Relaxed structures: SiC

Films of SiC with (10-10) faces were cut to different thicknesses. Each has the bulk's composition, and bare surfaces. The in-plane lattice was held at the bulk's, and all atoms relaxed.

The (10-10) surface of SiC (P63/mmc), 5.0 Å film, relaxed in PBE (GPAW):
8
Lattice="2.8763 0 0 0 4.7637 0 0 0 17.1517" pbc="T T F"
C 0 1.191 6.62
Si 1.438 0.055 7.344
Si 1.438 2.327 7.344
C 0 3.573 8.021
C 1.438 1.191 9.131
Si 0 2.437 9.808
Si 0 4.709 9.808
C 1.438 3.573 10.532

The (10-10) surface of SiC (P63/mmc), 7.5 Å film, relaxed in PBE (GPAW):
12
Lattice="2.8763 0 0 0 4.7637 0 0 0 19.6427" pbc="T T F"
C 0 1.191 6.602
Si 1.438 0.057 7.333
Si 1.438 2.325 7.333
C 0 3.573 8.073
C 1.438 1.191 9.07
Si 0 0 9.821
Si 0 2.382 9.821
C 1.438 3.573 10.573
C 0 1.191 11.57
Si 1.438 2.439 12.31
Si 1.438 4.707 12.31
C 0 3.573 13.041

The (10-10) surface of SiC (P63/mmc), 10.0 Å film, relaxed in PBE (GPAW):
16
Lattice="2.8763 0 0 0 4.7637 0 0 0 22.1338" pbc="T T F"
C 0 1.191 6.604
Si 1.438 0.059 7.334
Si 1.438 2.323 7.334
C 0 3.573 8.087
C 1.438 1.191 9.051
Si 0 0.005 9.817
Si 0 2.377 9.817
C 1.438 3.573 10.615
C 0 1.191 11.519
Si 1.438 2.387 12.317
Si 1.438 4.759 12.317
C 0 3.573 13.082
C 1.438 1.191 14.047
Si 0 2.441 14.799
Si 0 4.704 14.799
C 1.438 3.573 15.53

The (10-10) surface of SiC (P63/mmc), 12.5 Å film, relaxed in PBE (GPAW):
20
Lattice="2.8763 0 0 0 4.7637 0 0 0 24.6248" pbc="T T F"
C 0 1.191 6.612
Si 1.438 0.056 7.338
Si 1.438 2.326 7.338
C 0 3.573 8.091
C 1.438 1.191 9.046
Si 0 0.006 9.819
Si 0 2.376 9.819
C 1.438 3.573 10.621
C 0 1.191 11.502
Si 1.438 0 12.312
Si 1.438 2.382 12.312
C 0 3.573 13.123
C 1.438 1.191 14.004
Si 0 2.387 14.806
Si 0 4.758 14.806
C 1.438 3.573 15.579
C 0 1.191 16.533
Si 1.438 2.438 17.287
Si 1.438 4.708 17.287
C 0 3.573 18.013
